TiNi6Ge3Si3 (P-6m2)

This crystal was built from HfCo6Ge3Si3 (P-6m2; itself made from HfCo6Ge6 by substitution) by replacing Co by Ni, then replacing Hf by Ti.

How was it computed?
The geometry is from PBEsol (VASP, 500 eV cutoff) under symmetry constraints. Values from the machine-learned potential PET-OMat-S follow a separate relaxation.

Computing times, on virtual CPUs of a shared server
Method | k-points | One run
PBEsol (VASP) | 7×7×4 | 6.5 min on 4 CPUs
PET-OMat-S | n/a | under 1 s on 1 CPU
One run is the wall time to compute the 13-atom cell from scratch, at fixed geometry with those k-points, plus any analysis of its bands, orbitals and charges, which differs between methods.

A machine-learned potential finds that this structure, once disturbed, distorts and gains at least 5 meV per atom. The density of states is a broadened average over interpolated bands, and can be 20% or more from the value at the Fermi level itself. The spins were started parallel, and another order may lie lower.

What does the calculation predict?
Property | Method and value
Formation energy (eV/atom) | PBEsol gives −0.492, PET-OMat-S gives −0.384
Spin moment per atom (μB) | PBEsol gives 0.04
Volume per atom (Å³) | PBEsol gives 12.28, PET-OMat-S gives 12.67
Bulk modulus (GPa) | PET-OMat-S gives 157
Density of states within 0.4 eV of E_F (states/eV per atom) | PBEsol gives 0.61

It has no band gap in PBEsol, and the states at the Fermi level are mainly Ni d and Ti d.

What is known of its stability?
At 0 K, PET-OMat-S finds it unstable, with imaginary vibration at the zone centre (down to 92i cm⁻¹).

Where are the atoms?
The crystal is hexagonal (P-6m2). Its primitive cell in POSCAR format:
TiNi6Ge3Si3
1.0
4.9221 0 0
-2.461 -4.2626 0
0 0 -7.611
Si Ni Ge Ti
3 6 3 1
Direct
0.3333 0.6667 0
0 0 0.6635
0 0 0.3365
0.4989 0.5011 0.7537
0.4989 0.9977 0.7537
0.0023 0.5011 0.7537
0.4989 0.5011 0.2463
0.4989 0.9977 0.2463
0.0023 0.5011 0.2463
0.6667 0.3333 0
0.6667 0.3333 0.5
0.3333 0.6667 0.5
0 0 0